Cubic LaCrF6 from first principles

The starting structure is a calculated one from the Alexandria database (agm002269620).

How was it computed?
The geometry is from HSE06 (our DFT code, 420 eV cutoff) under symmetry constraints. Single-point runs followed with optB86b-vdW+U+SOC (VASP; U = 3.5 eV on Cr d). Values from r2SCAN (our DFT code) follow a separate relaxation.

Computing times, on virtual CPUs of a shared AMD EPYC server
Method | k-points | One run
HSE06 (our DFT code) | 5×5×5 | 47 s on 4 CPUs
HSE06 (VASP) | 3×3×3 | not given
r2SCAN (our DFT code) | 5×5×5 | 27 s on 1 CPU
optB86b-vdW+U+SOC (VASP) | 5×5×5 | not given
r2SCAN+rVV10 (our DFT code) | 5×5×5 | 21 s on 1 CPU
RS-DDH (our DFT code) | 3×3×3 | 54 s on 1 CPU
PBEsol+DMFT (w2dynamics) | 6×6×6 | not given
One run is the wall time to compute the 8-atom cell from scratch, at fixed geometry with those k-points, plus any analysis of its bands, orbitals and charges, which differs between methods. One run of RS-DDH (our DFT code) leaves out the run for its permittivity. Semilocal runs correct the energies, forces and stresses of HSE06 (VASP) for a coarse k-mesh, and a single run's time leaves them out. DMFT's k-points and times are for primitive cells, which can have fewer atoms, and one run covers its bands and all the iterations of its loop.

Bulk LaCrF6 was computed with parallel spins. At its relaxed geometry under PBEsol, the lower of two antiparallel starts ends within 15 meV per magnetic atom, so the true order is left open.

Where are the atoms?
The crystal is cubic (Fm-3m). Its primitive cell in fractional coordinates:
a, b, c = 5.988, 5.988, 5.988 Å; α, β, γ = 60°, 60°, 60°
F 0.7253 0.2747 0.2747
F 0.2747 0.7253 0.7253
F 0.2747 0.7253 0.2747
F 0.7253 0.2747 0.7253
F 0.2747 0.2747 0.7253
F 0.7253 0.7253 0.2747
Cr 0.5 0.5 0.5
La 0 0 0

La has 6 F at 2.33 Å; Cr has 6 F at 1.91 Å.

What does the calculation predict?
Property | HSE06 | r2SCAN | optB86b-vdW+U+SOC
Band gap (eV) | 5.79 | 3.51 | 3.97
Formation energy (eV/atom) | −3.683 | −3.723 | n/a
Spin moment per atom (μB) | 0.38 | 0.38 | 0.37
Volume per atom (Å³) | 18.98 | 19.00 | n/a
Harmonic-mean hole mass (m_e) | 7.64 | n/a | n/a

In HSE06 the conduction edge is mainly Cr d. The hybrid RS-DDH in our DFT code disagrees on the band gap, giving 8.74 eV. mBJ in the program VASP has no result, as it failed a test of convergence. Dynamical mean-field theory (PBEsol+DMFT in w2dynamics; U = 5.7 eV and J = 0.7 eV on Cr d; a static U of 12 eV on F p; no 4f states) describes the paramagnet at 600 K. Such results depend on U and J, and a gap is typically 0.6 eV off. The paramagnet is an insulator, whose states are 87% Cr d just below the gap and 87% just above. It has a gap of about 4.4 eV and unscreened d moments of up to 2.9 μB.

What is known of its stability?
At 0 K, PBEsol in our DFT code finds no imaginary vibration at the zone centre.